Relaxed structures: KAu5

In KAu5, one K atom in 6 was replaced by Rb, Sr or Ba. All runs used one cell of 36 atoms, in which the atoms and the lattice relaxed.

KAu5 (P6/mmm), relaxed in PBE (Quantum ESPRESSO):
{"group": "P6/mmm", "cell": {"a": 5.814, "c": 4.521}, "sites": [["Au", "2c", "1/3", "2/3", 0], ["Au", "3g", 0, 0.5, 0.5], ["K", "1a", 0, 0, 0]]}

Rb substituting for K in KAu5 (P6/mmm), 1 in 6, relaxed in PBE (Quantum ESPRESSO):
{"group": "R-3m", "cell": {"a": 10.102, "c": 27.09}, "sites": [["Au", "18f", 0, 0.3363, 0], ["Au", "18g", 0, 0.3338, 0.5], ["Au", "18h", 0.0002, 0.5001, 0.9162], ["Au", "18h", 0.0014, 0.5007, 0.25], ["Au", "18h", 0.0016, 0.5008, 0.4165], ["K", "3b", 0, 0, 0.5], ["K", "6c", 0, 0, 0.1664], ["K", "6c", 0, 0, 0.3334], ["Rb", "3a", 0, 0, 0]]}

Sr substituting for K in KAu5 (P6/mmm), 1 in 6, relaxed in PBE (Quantum ESPRESSO):
{"group": "R-3m", "cell": {"a": 10.025, "c": 27.313}, "sites": [["Au", "18f", 0, 0.3317, 0], ["Au", "18g", 0, 0.3328, 0.5], ["Au", "18h", 0.0003, 0.5001, 0.0831], ["Au", "18h", 0.003, 0.5015, 0.7501], ["Au", "18h", 0.0035, 0.5017, 0.5832], ["K", "3b", 0, 0, 0.5], ["K", "6c", 0, 0, 0.1686], ["K", "6c", 0, 0, 0.3334], ["Sr", "3a", 0, 0, 0]]}

Ba substituting for K in KAu5 (P6/mmm), 1 in 6, relaxed in PBE (Quantum ESPRESSO):
{"group": "R-3m", "cell": {"a": 10.071, "c": 27.259}, "sites": [["Au", "18f", 0, 0.337, 0], ["Au", "18g", 0, 0.3334, 0.5], ["Au", "18h", 0.0003, 0.5002, 0.0839], ["Au", "18h", 0.0014, 0.5007, 0.7499], ["Au", "18h", 0.0018, 0.5009, 0.5834], ["Ba", "3a", 0, 0, 0], ["K", "3b", 0, 0, 0.5], ["K", "6c", 0, 0, 0.1686], ["K", "6c", 0, 0, 0.3333]]}
